Relaxed structures: Ta2NbSi2

Films of Ta2NbSi2 with (100) faces were cut to different thicknesses. Each has the bulk's composition, and bare surfaces. Indices refer to the conventional cell of the ordered crystal (P4/mbm). The in-plane lattice was held at the bulk's, and all atoms relaxed.

The (100) surface of Ta2NbSi2 (P4/mbm), 6.7 Å film, relaxed in r2SCAN (VASP):
10
Lattice="6.6991 0 0 0 3.5062 0 0 0 18.6128" pbc="T T F"
Si 2.511 1.753 6.711
Ta 4.57 0 6.759
Nb 6.668 1.753 7.589
Si 4.146 1.753 8.543
Ta 2.202 0 8.809
Ta 5.551 0 9.804
Si 0.797 1.753 10.07
Nb 3.319 1.753 11.023
Ta 1.221 0 11.854
Si 5.86 1.753 11.901

The (100) surface of Ta2NbSi2 (P4/mbm), 6.7 Å film, relaxed in PBEsol (VASP):
10
Lattice="6.6789 0 0 0 3.4811 0 0 0 18.6128" pbc="T T F"
Si 2.499 1.741 6.704
Ta 4.572 0 6.766
Nb 6.647 1.741 7.603
Si 4.131 1.741 8.547
Ta 2.187 0 8.804
Ta 5.527 0 9.809
Si 0.792 1.741 10.066
Nb 3.307 1.741 11.01
Ta 1.233 0 11.847
Si 5.839 1.741 11.908

The (100) surface of Ta2NbSi2 (P4/mbm), 10.0 Å film, relaxed in r2SCAN (VASP):
15
Lattice="6.6991 0 0 0 3.5062 0 0 0 21.9541" pbc="T T F"
Ta 4.646 0 6.731
Si 2.536 1.753 6.695
Nb 0.019 1.753 7.592
Si 4.207 1.753 8.488
Ta 2.251 0 8.814
Ta 5.563 0 9.838
Si 0.838 1.753 10.102
Nb 3.35 1.753 10.977
Si 5.861 1.753 11.852
Ta 1.136 0 12.116
Ta 4.448 0 13.14
Si 2.492 1.753 13.466
Nb 6.68 1.753 14.362
Ta 2.053 0 15.223
Si 4.163 1.753 15.259

The (100) surface of Ta2NbSi2 (P4/mbm), 10.0 Å film, relaxed in PBEsol (VASP):
15
Lattice="6.6789 0 0 0 3.4811 0 0 0 21.9541" pbc="T T F"
Ta 4.653 0 6.747
Si 2.536 1.741 6.693
Nb 0.022 1.741 7.615
Si 4.192 1.741 8.502
Ta 2.238 0 8.81
Ta 5.548 0 9.839
Si 0.843 1.741 10.104
Nb 3.339 1.741 10.977
Si 5.836 1.741 11.85
Ta 1.131 0 12.115
Ta 4.441 0 13.144
Si 2.487 1.741 13.452
Nb 6.657 1.741 14.339
Ta 2.026 0 15.207
Si 4.143 1.741 15.261

The (100) surface of Ta2NbSi2 (P4/mbm), 13.4 Å film, relaxed in r2SCAN (VASP):
20
Lattice="6.6991 0 0 0 3.5062 0 0 0 25.2953" pbc="T T F"
Ta 4.627 0 6.733
Si 2.513 1.753 6.707
Nb 6.693 1.753 7.585
Si 4.182 1.753 8.484
Ta 2.234 0 8.832
Ta 5.53 0 9.833
Si 0.808 1.753 10.086
Nb 3.318 1.753 10.972
Si 5.822 1.753 11.821
Ta 1.117 0 12.113
Ta 4.467 0 13.183
Si 2.472 1.753 13.474
Nb 6.668 1.753 14.324
Si 4.158 1.753 15.209
Ta 2.18 0 15.462
Ta 5.584 0 16.464
Si 0.832 1.753 16.811
Nb 3.343 1.753 17.71
Ta 1.278 0 18.563
Si 5.863 1.753 18.588

The (100) surface of Ta2NbSi2 (P4/mbm), 13.4 Å film, relaxed in PBEsol (VASP):
20
Lattice="6.6789 0 0 0 3.4811 0 0 0 25.2953" pbc="T T F"
Ta 4.626 0 6.75
Si 2.507 1.741 6.707
Nb 6.671 1.741 7.612
Si 4.165 1.741 8.502
Ta 2.22 0 8.828
Ta 5.513 0 9.84
Si 0.812 1.741 10.092
Nb 3.308 1.741 10.979
Si 5.8 1.741 11.827
Ta 1.113 0 12.112
Ta 4.453 0 13.183
Si 2.461 1.741 13.468
Nb 6.647 1.741 14.317
Si 4.151 1.741 15.203
Ta 2.174 0 15.456
Ta 5.559 0 16.467
Si 0.825 1.741 16.793
Nb 3.332 1.741 17.683
Ta 1.287 0 18.546
Si 5.846 1.741 18.588
